Crystal record: TiPt2Cu (I4/mmm)

The starting structure is a calculated one from the Alexandria database (agm002244849).

We optimised the atoms and lattice with plane-wave r2SCAN in our DFT code, keeping the symmetry. For comparison we relaxed it with the hybrid HSE06 (our DFT code).

Computing times, on virtual CPUs of a shared AMD EPYC server
Method | k-points | One run
r2SCAN (our DFT code) | 14×14×14 | 46 s on 1 CPU
TM (VASP) | 14×14×14 | not given
r2SCAN+SOC (our DFT code) | 14×14×14 | 71 s on 2 CPUs
HISS (our DFT code) | 11×11×11 | 39 s on 8 CPUs
HSE06 (our DFT code) | 11×11×11 | 30 s on 8 CPUs
One run is the wall time to compute the 4-atom cell from scratch, at fixed geometry with those k-points, plus any analysis of its bands, orbitals and charges, which differs between methods.

The plasma energy is the unscreened one, from the bands' slopes on the Fermi surface, which was sampled on a fine grid of its own, and not on the k-mesh. It is not the plasmon's energy, which is shifted by transitions between bands. Among metals that have been measured, Drude fits to optical data mostly come within 10% of such values for simple and noble metals. They are up to about 40% lower for transition metals and their compounds, and lower still for strongly correlated ones. The mean over directions is a root mean square, and can be far from the value in any one direction: here the values in the basal plane and along c differ by a factor of up to 1.6. Spin-orbit coupling can matter with Pt: in tests on metals with 5d elements, it lowered the plasma energy by 5% typically and 17% at most. The resistivity is only the part that phonons cause in a perfect, ordered crystal, by the Boltzmann equation with harmonic phonons and no thermal expansion. In tests, half of 74 compounds measured 1.1 to 2 times r2SCAN's value, or 1.2 to 2.1 times PBEsol's, in part from their defects. A quarter measured more, carbides often several times as much, and a few about a third less than was computed. Spin-orbit coupling is left out, and can matter with Pt: in tests with Ta, W, Re, Ir and Pt, leaving it out put the resistivity 4 to 36% low. The mean over directions is the inverse of the mean conductivity, and is near a polycrystal's value. HSE06 tends to make a metal's bands too wide and its moments too large, so a GGA is often nearer to measurement.

The crystal is tetragonal (I4/mmm). Its primitive cell in extended XYZ format, in Å:
4
Lattice="-1.961 1.961 3.7009 1.961 -1.961 3.7009 1.961 1.961 -3.7009" pbc="T T T"
Ti 0 0 0
Cu 0 0 3.701
Pt 0 1.961 1.85
Pt 1.961 0 1.85

Property | Method and value
Formation energy (eV/atom) | r2SCAN gives −0.827, HSE06 gives −0.893
Volume per atom (Å³) | r2SCAN gives 14.23, HSE06 gives 14.19
Resistivity from phonons at 300 K (mean over directions), in μΩ cm | r2SCAN gives 9.93
Drude plasma energy (mean over directions), in eV | r2SCAN gives 4.83

It has no band gap in r2SCAN, and the states at the Fermi level are mainly Ti d and Pt d. It has none in HISS or HSE06 either.

At 0 K, r2SCAN finds no imaginary vibration in a supercell of 500 atoms.